Relaxed structures: La2Ag2Sn3

One point defect at a time was put into La2Ag2Sn3: Sn vacancy (6-fold site); La vacancy (12-fold site). The perfect cell has 28 atoms. Its lattice was held, and the atoms relaxed.

La2Ag2Sn3 (P21/m), relaxed in r2SCAN:
{"group": "P2_1/m", "cell": {"a": 4.8, "b": 7.532, "c": 10.504, "beta": 103.21}, "sites": [["Ag", "4f", 0.3059, 0.0571, 0.6113], ["La", "2e", 0.0499, 0.75, 0.0991], ["La", "2e", 0.1585, 0.25, 0.3173], ["Sn", "2e", 0.2197, 0.75, 0.4395], ["Sn", "4f", 0.4349, 0.5598, 0.8688]]}

La2Ag2Sn3 (P21/m), relaxed in PBEsol:
{"group": "P2_1/m", "cell": {"a": 4.739, "b": 7.424, "c": 10.375, "beta": 103.2}, "sites": [["Ag", "4f", 0.3047, 0.5558, 0.61], ["La", "2e", 0.0473, 0.25, 0.0951], ["La", "2e", 0.1587, 0.75, 0.317], ["Sn", "2e", 0.2187, 0.25, 0.4371], ["Sn", "4f", 0.4332, 0.0584, 0.8677]]}

A neutral Sn vacancy (6-fold site) in La2Ag2Sn3 (P21/m), 28-atom cell, relaxed in r2SCAN:
27
Lattice="-4.7995 0 7.5318 -4.7995 0 -7.5318 -2.3998 -10.2264 0" pbc="T T T"
Sn -4.802 -4.449 -5.646
La -4.796 -0.989 -5.636
La -7.198 -6.971 -5.495
Sn -4.773 -8.876 -4.185
Ag -7.203 -3.917 -4.229
Ag -4.576 -6.171 -3.305
Sn -7.211 -1.294 -3.315
La -7.193 -9.24 -1.883
Sn -7.188 -5.77 -1.883
La -4.846 -3.25 -1.883
Ag -9.829 -6.157 -0.468
Ag -4.576 -6.171 -0.461
Sn -7.211 -1.294 -0.451
Sn -2.381 -1.434 -0.442
Ag -2.401 -4.244 0.255
Sn -4.773 -8.876 0.419
Sn -9.63 -8.821 0.443
Ag -7.203 -3.917 0.463
La -7.198 -6.971 1.729
Sn -4.802 -4.449 1.88
La -4.796 -0.989 1.87
Sn -4.83 -8.821 3.323
Ag -7.201 -4.244 3.511
Ag -5.03 -6.157 4.233
Sn -7.18 -1.434 4.207
La -7.207 -9.25 5.649
La -4.75 -3.27 5.649

A neutral Sn vacancy (6-fold site) in La2Ag2Sn3 (P21/m), 28-atom cell, relaxed in PBEsol:
27
Lattice="-4.7394 0 7.4241 -4.7394 0 -7.4241 -2.3697 -10.1012 0" pbc="T T T"
Sn -4.742 -4.366 -5.565
La -4.737 -0.926 -5.551
La -7.107 -6.886 -5.422
Ag -7.113 -3.888 -4.156
Sn -4.715 -8.76 -4.116
Ag -4.533 -6.094 -3.269
Sn -7.125 -1.294 -3.279
La -7.105 -9.171 -1.856
Sn -7.099 -5.719 -1.856
La -4.777 -3.219 -1.856
Ag -9.69 -6.078 -0.449
Ag -4.533 -6.094 -0.443
Sn -2.348 -1.429 -0.42
Sn -7.125 -1.294 -0.433
Ag -2.371 -4.199 0.242
Sn -4.715 -8.76 0.404
Sn -9.507 -8.706 0.427
Ag -7.113 -3.888 0.444
La -7.107 -6.886 1.71
La -4.737 -0.926 1.839
Sn -4.742 -4.366 1.853
Sn -4.768 -8.706 3.285
Ag -7.111 -4.199 3.47
Sn -7.088 -1.429 4.132
Ag -4.95 -6.078 4.161
La -7.115 -9.146 5.568
La -4.7 -3.239 5.568

A neutral La vacancy (12-fold site) in La2Ag2Sn3 (P21/m), 28-atom cell, relaxed in r2SCAN:
27
Lattice="-4.7995 0 7.5318 -4.7995 0 -7.5318 -2.3998 -10.2264 0" pbc="T T T"
La -7.202 -6.959 -5.66
La -4.8 -1.061 -5.601
Sn -4.8 -4.501 -5.452
Ag -7.337 -3.96 -4.187
Ag -4.811 -6.383 -3.293
Sn -7.289 -1.338 -3.288
La -7.163 -9.239 -1.883
Sn -7.218 -5.706 -1.883
La -4.808 -3.283 -1.883
Ag -4.811 -6.383 -0.473
Sn -2.292 -1.39 -0.478
Sn -7.289 -1.338 -0.478
Ag -9.597 -5.996 -0.387
Sn -9.58 -8.816 0.378
Ag -7.337 -3.96 0.421
Ag -2.262 -3.996 0.408
Sn -4.817 -8.954 0.521
Sn -4.8 -4.501 1.686
La -4.8 -1.061 1.836
La -7.202 -6.959 1.894
Sn -9.617 -8.954 3.245
Sn -4.781 -8.816 3.388
Ag -7.061 -3.996 3.358
Ag -4.798 -5.996 4.152
Sn -7.092 -1.39 4.244
La -7.227 -9.26 5.649
Sn -7.192 -5.731 5.649

A neutral La vacancy (12-fold site) in La2Ag2Sn3 (P21/m), 28-atom cell, relaxed in PBEsol:
27
Lattice="-4.7394 0 7.4241 -4.7394 0 -7.4241 -2.3697 -10.1012 0" pbc="T T T"
La -7.111 -6.881 -5.573
La -4.739 -1.001 -5.505
Sn -4.744 -4.43 -5.379
Ag -7.237 -3.924 -4.123
Ag -4.746 -6.292 -3.251
Sn -7.215 -1.336 -3.253
La -7.061 -9.168 -1.856
Sn -7.133 -5.654 -1.856
La -4.75 -3.225 -1.856
Ag -4.746 -6.292 -0.461
Sn -2.241 -1.389 -0.46
Sn -7.215 -1.336 -0.459
Ag -9.48 -5.932 -0.369
Sn -9.463 -8.693 0.345
Ag -2.253 -3.957 0.407
Ag -7.237 -3.924 0.411
Sn -4.751 -8.837 0.512
Sn -4.744 -4.43 1.667
La -4.739 -1.001 1.793
La -7.111 -6.881 1.861
Sn -9.491 -8.837 3.2
Ag -6.992 -3.957 3.306
Sn -4.723 -8.693 3.367
Ag -4.74 -5.932 4.081
Sn -6.98 -1.389 4.172
La -7.144 -9.159 5.568
Sn -7.094 -5.664 5.568
